Relaxed structures: Cu4Sn

In Cu4Sn, every Cu atom was replaced by Co, Ni or Ag. Each began in the structure of Cu4Sn, and the atoms and the lattice relaxed within its symmetry.

Cu4Sn (R-3m), unstable to distortion according to a learned potential, relaxed in LDA (our DFT code):
{"group": "R-3m", "cell": {"a": 2.852, "c": 29.377}, "sites": [["Cu", "6c", 0, 0, 0.1971], ["Cu", "6c", 0, 0, 0.4084], ["Sn", "3a", 0, 0, 0]]}

Cu4Sn (R-3m), unstable to distortion according to a learned potential, relaxed in r2SCAN (our DFT code):
{"group": "R-3m", "cell": {"a": 2.9, "c": 29.988}, "sites": [["Cu", "6c", 0, 0, 0.1972], ["Cu", "6c", 0, 0, 0.4083], ["Sn", "3a", 0, 0, 0]]}

Cu4Sn (R-3m), unstable to distortion according to a learned potential, relaxed in HSE06 (our DFT code):
{"group": "R-3m", "cell": {"a": 2.952, "c": 30.128}, "sites": [["Cu", "6c", 0, 0, 0.1975], ["Cu", "6c", 0, 0, 0.4073], ["Sn", "3a", 0, 0, 0]]}

Co4Sn (R-3m), spin-polarized, relaxed in LDA (our DFT code):
{"group": "R-3m", "cell": {"a": 2.729, "c": 28.942}, "sites": [["Co", "6c", 0, 0, 0.1984], ["Co", "6c", 0, 0, 0.4065], ["Sn", "3a", 0, 0, 0]]}

Co4Sn (R-3m), spin-polarized, relaxed in r2SCAN (our DFT code):
{"group": "R-3m", "cell": {"a": 2.838, "c": 29.074}, "sites": [["Co", "6c", 0, 0, 0.1973], ["Co", "6c", 0, 0, 0.4091], ["Sn", "3a", 0, 0, 0]]}

Co4Sn (R-3m), spin-polarized, relaxed in HSE06 (our DFT code) (doubtful):
{"group": "R-3m", "cell": {"a": 2.9, "c": 31.241}, "sites": [["Co", "6c", 0, 0, 0.1981], ["Co", "6c", 0, 0, 0.4112], ["Sn", "3a", 0, 0, 0]]}

Ni4Sn (R-3m), spin-polarized, unstable to distortion according to a learned potential, relaxed in LDA (our DFT code):
{"group": "R-3m", "cell": {"a": 2.767, "c": 28.369}, "sites": [["Ni", "6c", 0, 0, 0.1978], ["Ni", "6c", 0, 0, 0.4051], ["Sn", "3a", 0, 0, 0]]}

Ni4Sn (R-3m), spin-polarized, unstable to distortion according to a learned potential, relaxed in r2SCAN (our DFT code):
{"group": "R-3m", "cell": {"a": 2.808, "c": 28.972}, "sites": [["Ni", "6c", 0, 0, 0.198], ["Ni", "6c", 0, 0, 0.4049], ["Sn", "3a", 0, 0, 0]]}

Ni4Sn (R-3m), spin-polarized, unstable to distortion according to a learned potential, relaxed in HSE06 (our DFT code) (doubtful):
{"group": "R-3m", "cell": {"a": 2.827, "c": 30.029}, "sites": [["Ni", "6c", 0, 0, 0.2016], ["Ni", "6c", 0, 0, 0.4031], ["Sn", "3a", 0, 0, 0]]}

Ag4Sn (R-3m), relaxed in LDA (our DFT code):
{"group": "R-3m", "cell": {"a": 2.966, "c": 34.793}, "sites": [["Ag", "6c", 0, 0, 0.1984], ["Ag", "6c", 0, 0, 0.4044], ["Sn", "3a", 0, 0, 0]]}

Ag4Sn (R-3m), relaxed in r2SCAN (our DFT code):
{"group": "R-3m", "cell": {"a": 3.037, "c": 35.808}, "sites": [["Ag", "6c", 0, 0, 0.1984], ["Ag", "6c", 0, 0, 0.4047], ["Sn", "3a", 0, 0, 0]]}

Ag4Sn (R-3m), relaxed in HSE06 (our DFT code):
{"group": "R-3m", "cell": {"a": 3.085, "c": 35.37}, "sites": [["Ag", "6c", 0, 0, 0.1992], ["Ag", "6c", 0, 0, 0.4029], ["Sn", "3a", 0, 0, 0]]}

Ni4Sn (R-3m), held on the lattice of Cu4Sn, spin-polarized, relaxed in PBEsol (VASP):
{"group": "R-3m", "cell": {"a": 2.869, "c": 30.167}, "sites": [["Ni", "6c", 0, 0, 0.1978], ["Ni", "6c", 0, 0, 0.4054], ["Sn", "3a", 0, 0, 0]]}

Ni4Sn (R-3m), held on the lattice of Cu4Sn, spin-polarized, relaxed in LDA (our DFT code):
{"group": "R-3m", "cell": {"a": 2.852, "c": 29.375}, "sites": [["Ni", "6c", 0, 0, 0.1977], ["Ni", "6c", 0, 0, 0.4054], ["Sn", "3a", 0, 0, 0]]}

Ni4Sn (R-3m), held on the lattice of Cu4Sn, spin-polarized, relaxed in r2SCAN (our DFT code) (doubtful):
{"group": "R-3m", "cell": {"a": 2.9, "c": 29.985}, "sites": [["Ni", "6c", 0, 0, 0.198], ["Ni", "6c", 0, 0, 0.4057], ["Sn", "3a", 0, 0, 0]]}
